Trigonal Ag2CrF6 from first principles

The starting structure is that of Li2MnF6 (P-3m1), with Mn replaced by Cr, and Li replaced by Ag.

Method
VASP relaxed the atoms and the lattice in PBE+U, with PBE PAW potentials (F, Cr_pv, Ag), a 520 eV cutoff, Gaussian smearing of 0.05 eV, U = 3.7 eV on Cr d and 3×3×5 k-points along the computed cell's own vectors. r2SCAN was run once at that geometry, with no U, from the same starting spins. Its potential for Cr has the 3p shell in the core. The spins are collinear and spin–orbit coupling is left out, so no moment has an orbital part. An atom's moment is the part within a sphere round it, so the atoms' moments needn't add up to the cell's. In a test, such moments on V to Ni lay typically 0.2 to 0.4 μB from measured ordered moments. In a test, a search of spin orders like the one below ended with antiparallel spins for three in four known antiferromagnets, and with parallel ones for seven in eight ferromagnets.

Computing times, on virtual CPUs of a shared server
Method | k-points | Work | Runs | Total CPU time
PBE+U (VASP) | 3×3×5 | 1 cell of 27 atoms, relaxed | 7 | 9.6 h
r2SCAN (VASP) | 3×3×5 | 1 cell of 27 atoms, fixed geometry | 1 | 3 h
A total includes any relaxation, mostly from another method's geometry, and further runs for band edges, spin states, other properties or references, whose cells and meshes can differ.

A machine-learned potential finds that the relaxed structure, once disturbed, distorts and gains about 9 meV per atom or more. In a metal, r2SCAN tends to overstate moments. The PBE+U formation energy is against the pure elements, each relaxed by the same method but with no U on Cr. It includes the fitted corrections of Wang et al. (2021) that the Materials Project uses: −0.462 eV for each F and −1.999 eV for each Cr. In a test on known compounds, such values lay typically 0.05 eV per atom from measured enthalpies, and over 0.18 in one case of ten. It doesn't show whether the crystal is stable against other compounds.

Structure
The crystal is trigonal (P-3m1). Its 27-atom cell in extended XYZ format, in Å:
27
Lattice="9.8263 0 0 -4.9131 8.5098 0 0 0 4.7633" pbc="T T T"
F 3.494 7.691 1.007
F 4.913 6.871 3.757
F 8.407 0.819 3.757
F -1.407 6.486 3.743
F 0 4.048 3.743
F 1.419 0.819 3.757
F 3.506 2.024 1.021
F 4.913 4.462 1.021
F 6.32 2.024 1.021
F 1.393 4.869 1.548
F 0 7.282 1.548
F -1.393 4.869 1.548
F 6.306 3.641 3.215
F 4.913 1.228 3.215
F 3.52 3.641 3.215
F -3.494 7.691 1.007
F 1.407 6.486 3.743
F 0 1.639 1.007
Cr 4.913 2.837 2.178
Cr 0 5.673 2.585
Cr 0 0 0
Ag 1.739 3.012 0
Ag -3.174 5.498 0
Ag 6.348 0 0
Ag 3.478 0 0
Ag 3.174 5.498 0
Ag -1.739 3.012 0

Spin moments in μB, in the same order of atoms:
PBE+U: −0.05 −0.05 −0.05 −0.08 −0.08 −0.05 −0.08 −0.08 −0.08 −0.02 −0.02 −0.02 −0.02 −0.02 −0.02 −0.05 −0.08 −0.05 2.86 2.86 2.69 −0.28 −0.28 −0.28 −0.28 −0.28 −0.28
r2SCAN: −0.04 −0.04 −0.04 −0.07 −0.07 −0.04 −0.07 −0.07 −0.07 −0.01 −0.01 −0.01 −0.01 −0.01 −0.01 −0.04 −0.07 −0.04 2.71 2.71 2.50 −0.25 −0.25 −0.25 −0.25 −0.25 −0.25

Results
Net spin moment of the 27-atom cell: PBE+U gives 6.00 μB, r2SCAN gives 6.00 μB
Formation energy: PBE+U gives −2.074 eV/atom
Volume: PBE+U gives 14.75 Å³ per atom

In PBE+U the state given has parallel spins, and no gap or one of under 0.1 eV. Its spins started with sizes of 4 μB on Cr. The crystal was first relaxed from a start with parallel spins, and two other patterns of signs were then tried at that geometry. The first state is the one given. The nearest other had antiparallel spins that cancel, and lay 26 meV per atom of Cr above it. An order that wasn't tried may lie lower. The relaxation kept the symmetry of the atoms and their starting spins. Any distortions of under 0.02 Å were then averaged out.